Relaxed structures: WMo3Se8

The amount of Cl in WMo3Se8 was varied, by putting it in place of one Se atom (site 2 of 4) in cells of 36 and 12 atoms. In each cell the atoms and the lattice relaxed.

Cl substituting for Se (site 2 of 4) in WMo3Se8 (P-6m2), 4.17% Cl, relaxed in r2SCAN+D3(BJ) (VASP):
{"group": "P31m", "cell": {"a": 5.71, "c": 25.966}, "sites": [["Cl", "1a", 0, 0, 0.8116], ["Mo", "1a", 0, 0, 0.5004], ["Mo", "2b", "1/3", "2/3", 0.5005], ["Mo", "3c", 0, 0.6619, 0.7503], ["Mo", "3c", 0, 0.6667, 0.2502], ["Se", "1a", 0, 0, 0.1863], ["Se", "1a", 0, 0, 0.3141], ["Se", "1a", 0, 0, 0.6868], ["Se", "2b", "1/3", "2/3", 0.1863], ["Se", "2b", "1/3", "2/3", 0.3141], ["Se", "2b", "1/3", "2/3", 0.6859], ["Se", "2b", "1/3", "2/3", 0.8149], ["Se", "3c", 0, 0.6665, 0.0635], ["Se", "3c", 0, 0.6666, 0.4365], ["Se", "3c", 0, 0.6668, 0.5644], ["Se", "3c", 0, 0.667, 0.935], ["W", "1a", 0, 0, 0.9993], ["W", "2b", "1/3", "2/3", 0.9992]]}

Cl substituting for Se (site 2 of 4) in WMo3Se8 (P-6m2), 4.17% Cl, relaxed in rev-vdW-DF2 (VASP):
{"group": "P31m", "cell": {"a": 5.711, "c": 26.003}, "sites": [["Cl", "1a", 0, 0, 0.8115], ["Mo", "1a", 0, 0, 0.5006], ["Mo", "2b", "1/3", "2/3", 0.5006], ["Mo", "3c", 0, 0.6625, 0.7503], ["Mo", "3c", 0, 0.6667, 0.2502], ["Se", "1a", 0, 0, 0.1856], ["Se", "1a", 0, 0, 0.3148], ["Se", "1a", 0, 0, 0.6859], ["Se", "2b", "1/3", "2/3", 0.1856], ["Se", "2b", "1/3", "2/3", 0.3148], ["Se", "2b", "1/3", "2/3", 0.6852], ["Se", "2b", "1/3", "2/3", 0.8156], ["Se", "3c", 0, 0.6665, 0.0642], ["Se", "3c", 0, 0.6666, 0.4359], ["Se", "3c", 0, 0.6668, 0.5652], ["Se", "3c", 0, 0.6671, 0.9342], ["W", "1a", 0, 0, 0.9993], ["W", "2b", "1/3", "2/3", 0.9991]]}

Cl substituting for Se (site 2 of 4) in WMo3Se8 (P-6m2), 12.5% Cl, spin-polarized, relaxed in r2SCAN+D3(BJ) (VASP):
12
Lattice="-1.6464 2.8517 0 -1.6464 -2.8517 0 0 0 26.0784" pbc="T T T"
W -1.646 0.951 0
Se -1.646 -0.951 1.669
Se -1.646 0.951 4.863
Mo -1.646 -0.951 6.524
Se -1.646 0.951 8.184
Se -1.646 -0.951 11.37
Mo -1.646 0.951 13.031
Se -1.646 -0.951 14.692
Se -1.646 0.951 17.901
Mo -1.646 -0.951 19.523
Cl -1.646 0.951 21.264
Se -1.646 -0.951 24.411

Cl substituting for Se (site 2 of 4) in WMo3Se8 (P-6m2), 12.5% Cl, spin-polarized, relaxed in rev-vdW-DF2 (VASP):
12
Lattice="-1.6432 2.8462 0 -1.6432 -2.8462 0 0 0 26.1763" pbc="T T T"
W -1.643 0.949 0.015
Se -1.643 -0.949 1.708
Se -1.643 0.949 4.869
Mo -1.643 -0.949 6.552
Se -1.643 0.949 8.235
Se -1.643 -0.949 11.39
Mo -1.643 0.949 13.074
Se -1.643 -0.949 14.757
Se -1.643 0.949 17.935
Mo -1.643 -0.949 19.585
Cl -1.643 0.949 21.35
Se -1.643 -0.949 24.498

Cl substituting for Se (site 2 of 4) in WMo3Se8 (P-6m2), 12.5% Cl, spin-polarized, relaxed in HSE06+D3(BJ) (VASP):
12
Lattice="-1.6115 2.7912 0 -1.6115 -2.7912 0 0 0 25.0927" pbc="T T T"
W -1.612 0.93 0.033
Se -1.612 -0.93 1.705
Se -1.612 0.93 4.626
Mo -1.612 -0.93 6.283
Se -1.612 0.93 7.941
Se -1.612 -0.93 10.865
Mo -1.612 0.93 12.523
Se -1.612 -0.93 14.182
Se -1.612 0.93 17.137
Mo -1.612 -0.93 18.766
Cl -1.612 0.93 20.493
Se -1.612 -0.93 23.455
